Hexagonal Ca2ZnTe3 from first principles

Ca2ZnTe3 was modelled from MgTe (P63/mmc) by replacing Mg by Ca, then replacing 33.3% of the Ca by Zn in an ordered pattern.

We optimised the atoms and lattice with plane-wave r2SCAN in our DFT code, keeping the symmetry. For comparison we relaxed it with the hybrid HSE06 (our DFT code), PBEsol (VASP) and the machine-learned potential PET-OMat-S.

Computing times, on virtual CPUs of a shared AMD EPYC server
Method | k-points | One run
r2SCAN (our DFT code) | 4×5×5 | 2.3 min on 1 CPU
r2SCAN (VASP) | 4×5×5 | not given
PBEsol (VASP) | 4×5×5 | not given
r2SCAN+SOC (our DFT code) | 4×5×5 | 93 s on 4 CPUs
HSE06 (our DFT code) | 4×5×5 | 92 s on 8 CPUs
HSE12 (our DFT code) | 4×5×5 | 78 s on 8 CPUs
PET-OMat-S | n/a | under 1 s on 1 CPU
One run is the wall time to compute the 12-atom cell from scratch, at fixed geometry with those k-points, plus any analysis of its bands, orbitals and charges, which differs between methods.

A machine-learned potential finds that this structure, once disturbed, distorts and gains at least 79 meV per atom. Spin-orbit coupling is left out of the properties listed below, though the crystal holds Te.

Method | Band gap (eV) | Formation energy (eV/atom) | Volume per atom (Å³)
r2SCAN | 0.00 | −1.243 | 30.02
HSE06 | 0.17 | −1.217 | 30.00
PBEsol | 0.00 | −1.036 | 28.94
PET-OMat-S | n/a | −1.055 | 30.54

It has no band gap in r2SCAN.

At 0 K, local-orbital AM05 in the program SIESTA finds it unstable, with imaginary vibration at the zone centre (down to 35i cm⁻¹).

Hexagonal, P6322 (No. 182), with a = 7.547 Å, c = 7.304 Å
Zn 2d (2/3, 1/3, 1/4)
Ca 2c (1/3, 2/3, 1/4), 2b (0, 0, 1/4)
Te 6g (0, 0.3431, 0)